Tetragonal Sr2CeWS6 from first principles

Sr2CeWS6 was modelled from Ba2CeMoO6 (P4/mmm; itself made from BaCeO3 by substitution) by replacing O by S, then replacing Mo by W, then replacing Ba by Sr.

VASP relaxed the cell in PBEsol, with PBE PAW potentials (S, Sr_sv, Ce, W_sv), a 500 eV cutoff, Gaussian smearing of 0.1 eV. A copy was also relaxed with the machine-learned potential SevenNet-0.

Computing times, on virtual CPUs of a shared server
Method | k-points | One run
PBEsol (VASP) | 7×7×3 | 3.7 min on 8 CPUs
r2SCAN (VASP) | 7×7×3 | 18 min on 4 CPUs
SevenNet-0 | n/a | under 1 s on 1 CPU
One run is the wall time to compute the 10-atom cell from scratch, at fixed geometry with those k-points, plus any analysis of its bands, orbitals and charges, which differs between methods.

A machine-learned potential finds that this structure, once disturbed, distorts and gains at least 199 meV per atom. The density of states is a broadened average over interpolated bands, and can be 20% or more from the value at the Fermi level itself. In a related crystal, the spin moment per atom and density of states at E_F still moved on a denser k-mesh. The formation energy's elemental references include the S8 molecule. The spins were started parallel, and another order may lie lower.

{"space_group": "P4/mmm (No. 123)", "abc_angstrom": [4.958, 4.958, 9.919], "angles": [90, 90, 90], "sites": [["S", "2f", 0, 0.5, 0], ["S", "2g", 0, 0, 0.2369], ["S", "2e", 0, 0.5, 0.5], ["W", "1a", 0, 0, 0], ["Sr", "2h", 0.5, 0.5, 0.2409], ["Ce", "1b", 0, 0, 0.5]]}

Property | Method and value
Formation energy (eV/atom) | PBEsol gives −1.242, SevenNet-0 gives −1.238
Spin moment per atom (μB) | PBEsol gives 0.05
Volume per atom (Å³) | PBEsol gives 24.39, SevenNet-0 gives 25.68
Density of states at E_F (states/eV per atom) | PBEsol gives 0.47

It has no band gap in PBEsol, and the states at the Fermi level are mainly W d.

At 0 K, SevenNet-0 finds it unstable, with imaginary vibration at the zone centre (down to 127i cm⁻¹).